Relaxed structures: Ir2CuAl4

Biaxial strain was applied to Ir2CuAl4 in the (0001) plane. Positive strain is tensile. Indices refer to the conventional cell of the ordered crystal (R-3m). The atoms and the rest of the lattice relaxed, so that the only stress is the imposed one.

Ir2CuAl4 (R-3m), relaxed in PBEsol (VASP):
{"group": "R-3m", "cell": {"a": 4.209, "c": 19.947}, "sites": [["Al", "6c", 0, 0, 0.1304], ["Al", "6c", 0, 0, 0.3872], ["Cu", "3a", 0, 0, 0], ["Ir", "6c", 0, 0, 0.256]]}

Ir2CuAl4 (R-3m), +0.5% biaxial strain in the (0001) plane, relaxed in r2SCAN (VASP):
{"group": "R-3m", "cell": {"a": 4.233, "c": 19.897}, "sites": [["Al", "6c", 0, 0, 0.1303], ["Al", "6c", 0, 0, 0.3876], ["Cu", "3a", 0, 0, 0], ["Ir", "6c", 0, 0, 0.2559]]}

Ir2CuAl4 (R-3m), +0.5% biaxial strain in the (0001) plane, relaxed in PBEsol (VASP):
{"group": "R-3m", "cell": {"a": 4.23, "c": 19.876}, "sites": [["Al", "6c", 0, 0, 0.1303], ["Al", "6c", 0, 0, 0.3876], ["Cu", "3a", 0, 0, 0], ["Ir", "6c", 0, 0, 0.2561]]}

Ir2CuAl4 (R-3m), +1% biaxial strain in the (0001) plane, relaxed in r2SCAN (VASP):
{"group": "R-3m", "cell": {"a": 4.254, "c": 19.832}, "sites": [["Al", "6c", 0, 0, 0.1302], ["Al", "6c", 0, 0, 0.388], ["Cu", "3a", 0, 0, 0], ["Ir", "6c", 0, 0, 0.2561]]}

Ir2CuAl4 (R-3m), +1% biaxial strain in the (0001) plane, relaxed in PBEsol (VASP):
{"group": "R-3m", "cell": {"a": 4.251, "c": 19.808}, "sites": [["Al", "6c", 0, 0, 0.1302], ["Al", "6c", 0, 0, 0.3881], ["Cu", "3a", 0, 0, 0], ["Ir", "6c", 0, 0, 0.2563]]}

Ir2CuAl4 (R-3m), +1.5% biaxial strain in the (0001) plane, relaxed in r2SCAN (VASP):
{"group": "R-3m", "cell": {"a": 4.275, "c": 19.772}, "sites": [["Al", "6c", 0, 0, 0.1301], ["Al", "6c", 0, 0, 0.3884], ["Cu", "3a", 0, 0, 0], ["Ir", "6c", 0, 0, 0.2562]]}

Ir2CuAl4 (R-3m), +1.5% biaxial strain in the (0001) plane, relaxed in PBEsol (VASP):
{"group": "R-3m", "cell": {"a": 4.273, "c": 19.744}, "sites": [["Al", "6c", 0, 0, 0.1301], ["Al", "6c", 0, 0, 0.3885], ["Cu", "3a", 0, 0, 0], ["Ir", "6c", 0, 0, 0.2564]]}

Ir2CuAl4 (R-3m), +1.5% biaxial strain in the (0001) plane, other dimensions held, relaxed in r2SCAN (VASP):
{"group": "R-3m", "cell": {"a": 4.275, "c": 19.967}, "sites": [["Al", "6c", 0, 0, 0.1302], ["Al", "6c", 0, 0, 0.3876], ["Cu", "3a", 0, 0, 0], ["Ir", "6c", 0, 0, 0.2559]]}

Ir2CuAl4 (R-3m), +1.5% biaxial strain in the (0001) plane, other dimensions held, relaxed in PBEsol (VASP):
{"group": "R-3m", "cell": {"a": 4.273, "c": 19.947}, "sites": [["Al", "6c", 0, 0, 0.1301], ["Al", "6c", 0, 0, 0.3877], ["Cu", "3a", 0, 0, 0], ["Ir", "6c", 0, 0, 0.2561]]}
